Relaxed structures: ScGaAl2N4

Hydrostatic pressure was applied to ScGaAl2N4. The atoms and the lattice relaxed at each pressure.

ScGaAl2N4 (Cm), at 2.5 GPa, relaxed in PBE (VASP):
{"group": "Cm", "cell": {"a": 11.797, "b": 3.229, "c": 5.593, "beta": 118.29}, "sites": [["Al", "2a", 0.2468, 0.5, 0.0757], ["Al", "2a", 0.2519, 0, 0.5885], ["Ga", "2a", 0.499, 0.5, 0.6637], ["N", "2a", 0.0636, 0.5, 0.884], ["N", "2a", 0.071, 0, 0.4172], ["N", "2a", 0.3008, 0, 0.9698], ["N", "2a", 0.3042, 0.5, 0.4685], ["Sc", "2a", 0.0026, 0.5, 0.1725]]}

ScGaAl2N4 (Cm), at 2.5 GPa, relaxed in PBEsol (CP2K):
{"group": "Cm", "cell": {"a": 11.715, "b": 3.219, "c": 5.578, "beta": 118.42}, "sites": [["Al", "2a", 0.2473, 0.5, 0.4185], ["Al", "2a", 0.2522, 0, 0.9155], ["Ga", "2a", 0.4987, 0.5, 0.3338], ["N", "2a", 0.0628, 0.5, 0.2422], ["N", "2a", 0.0699, 0, 0.7236], ["N", "2a", 0.3018, 0, 0.633], ["N", "2a", 0.3039, 0.5, 0.1396], ["Sc", "2a", 0.0035, 0.5, 0.8338]]}

ScGaAl2N4 (Cm), at 5 GPa, relaxed in PBE (VASP):
{"group": "Cm", "cell": {"a": 11.741, "b": 3.215, "c": 5.569, "beta": 118.31}, "sites": [["Al", "2a", 0.2479, 0.5, 0.4113], ["Al", "2a", 0.2531, 0, 0.9242], ["Ga", "2a", 0.0012, 0, 0.3365], ["N", "2a", 0.1959, 0, 0.5317], ["N", "2a", 0.1992, 0.5, 0.0302], ["N", "2a", 0.4289, 0.5, 0.5824], ["N", "2a", 0.4365, 0, 0.1164], ["Sc", "2a", 0.4972, 0, 0.8274]]}

ScGaAl2N4 (Cm), at 5 GPa, relaxed in PBEsol (CP2K):
{"group": "Cm", "cell": {"a": 11.657, "b": 3.205, "c": 5.556, "beta": 118.44}, "sites": [["Al", "2a", 0.2475, 0.5, 0.4187], ["Al", "2a", 0.2524, 0, 0.9156], ["Ga", "2a", 0.4985, 0.5, 0.3335], ["N", "2a", 0.0628, 0.5, 0.2424], ["N", "2a", 0.0699, 0, 0.7233], ["N", "2a", 0.3018, 0, 0.6329], ["N", "2a", 0.3036, 0.5, 0.1394], ["Sc", "2a", 0.0037, 0.5, 0.8341]]}

ScGaAl2N4 (Cm), at 7.5 GPa, relaxed in PBE (VASP):
{"group": "Cm", "cell": {"a": 11.687, "b": 3.202, "c": 5.547, "beta": 118.33}, "sites": [["Al", "2a", 0.2477, 0.5, 0.4111], ["Al", "2a", 0.253, 0, 0.9241], ["Ga", "2a", 0.0014, 0, 0.3367], ["N", "2a", 0.1961, 0, 0.532], ["N", "2a", 0.1992, 0.5, 0.0301], ["N", "2a", 0.4289, 0.5, 0.582], ["N", "2a", 0.4366, 0, 0.1167], ["Sc", "2a", 0.4971, 0, 0.8273]]}

ScGaAl2N4 (Cm), at 7.5 GPa, relaxed in PBEsol (CP2K):
{"group": "Cm", "cell": {"a": 11.602, "b": 3.193, "c": 5.535, "beta": 118.46}, "sites": [["Al", "2a", 0.2476, 0.5, 0.4189], ["Al", "2a", 0.2526, 0, 0.9157], ["Ga", "2a", 0.4982, 0.5, 0.3332], ["N", "2a", 0.0627, 0.5, 0.2427], ["N", "2a", 0.07, 0, 0.7229], ["N", "2a", 0.3018, 0, 0.6329], ["N", "2a", 0.3033, 0.5, 0.1392], ["Sc", "2a", 0.004, 0.5, 0.8345]]}

ScGaAl2N4 (Cm), at 10 GPa, relaxed in PBE (VASP):
{"group": "Cm", "cell": {"a": 11.634, "b": 3.19, "c": 5.526, "beta": 118.35}, "sites": [["Al", "2a", 0.247, 0.5, 0.4181], ["Al", "2a", 0.2525, 0, 0.9159], ["Ga", "2a", 0.4983, 0.5, 0.3335], ["N", "2a", 0.0633, 0.5, 0.2437], ["N", "2a", 0.0712, 0, 0.724], ["N", "2a", 0.3008, 0, 0.6317], ["N", "2a", 0.3037, 0.5, 0.1397], ["Sc", "2a", 0.0031, 0.5, 0.8334]]}

ScGaAl2N4 (Cm), at 10 GPa, relaxed in PBEsol (CP2K):
{"group": "Cm", "cell": {"a": 11.548, "b": 3.181, "c": 5.516, "beta": 118.48}, "sites": [["Al", "2a", 0.2477, 0.5, 0.4191], ["Al", "2a", 0.2527, 0, 0.9158], ["Ga", "2a", 0.4979, 0.5, 0.3329], ["N", "2a", 0.0626, 0.5, 0.2429], ["N", "2a", 0.07, 0, 0.7226], ["N", "2a", 0.3019, 0, 0.6328], ["N", "2a", 0.303, 0.5, 0.139], ["Sc", "2a", 0.0042, 0.5, 0.8349]]}
